Relaxed structures: Fe3Co

A uniaxial stress strained Fe3Co along [001]. Positive strain is tensile. Indices refer to the conventional cell of the ordered crystal (Cmmm). On the cubic axes of the simpler crystal in which Fe and Co aren't told apart, [001] is of the type <110>. The atoms and the rest of the lattice relaxed, so that the only stress is the imposed one.

Fe3Co (Cmmm), spin-polarized, relaxed in LDA (VASP):
{"group": "Cmmm", "cell": {"a": 2.742, "b": 3.899, "c": 7.797}, "sites": [["Co", "2d", 0, 0, 0.5], ["Fe", "2a", 0, 0, 0], ["Fe", "4l", 0, 0.5, 0.2504]]}

Fe3Co (Cmmm), -1.5% uniaxial strain along [001], spin-polarized, relaxed in LDA (VASP):
{"group": "Cmmm", "cell": {"a": 2.769, "b": 3.895, "c": 7.68}, "sites": [["Co", "2d", 0, 0, 0.5], ["Fe", "2a", 0, 0, 0], ["Fe", "4l", 0, 0.5, 0.2504]]}

Fe3Co (Cmmm), -0.75% uniaxial strain along [001], spin-polarized, relaxed in LDA (VASP):
{"group": "Cmmm", "cell": {"a": 2.755, "b": 3.897, "c": 7.739}, "sites": [["Co", "2d", 0, 0, 0.5], ["Fe", "2a", 0, 0, 0], ["Fe", "4l", 0, 0.5, 0.2504]]}

Fe3Co (Cmmm), +0.75% uniaxial strain along [001], spin-polarized, relaxed in LDA (VASP):
{"group": "Cmmm", "cell": {"a": 2.73, "b": 3.901, "c": 7.856}, "sites": [["Co", "2d", 0, 0, 0.5], ["Fe", "2a", 0, 0, 0], ["Fe", "4l", 0, 0.5, 0.2505]]}

Fe3Co (Cmmm), +1.5% uniaxial strain along [001], spin-polarized, relaxed in LDA (VASP):
{"group": "Cmmm", "cell": {"a": 2.719, "b": 3.902, "c": 7.914}, "sites": [["Co", "2d", 0, 0, 0.5], ["Fe", "2a", 0, 0, 0], ["Fe", "4l", 0, 0.5, 0.2505]]}

Fe3Co (Cmmm), +1.5% uniaxial strain along [001], other dimensions held, spin-polarized, relaxed in LDA (VASP):
{"group": "Cmmm", "cell": {"a": 2.742, "b": 3.899, "c": 7.914}, "sites": [["Co", "2d", 0, 0, 0.5], ["Fe", "2a", 0, 0, 0], ["Fe", "4l", 0, 0.5, 0.2506]]}
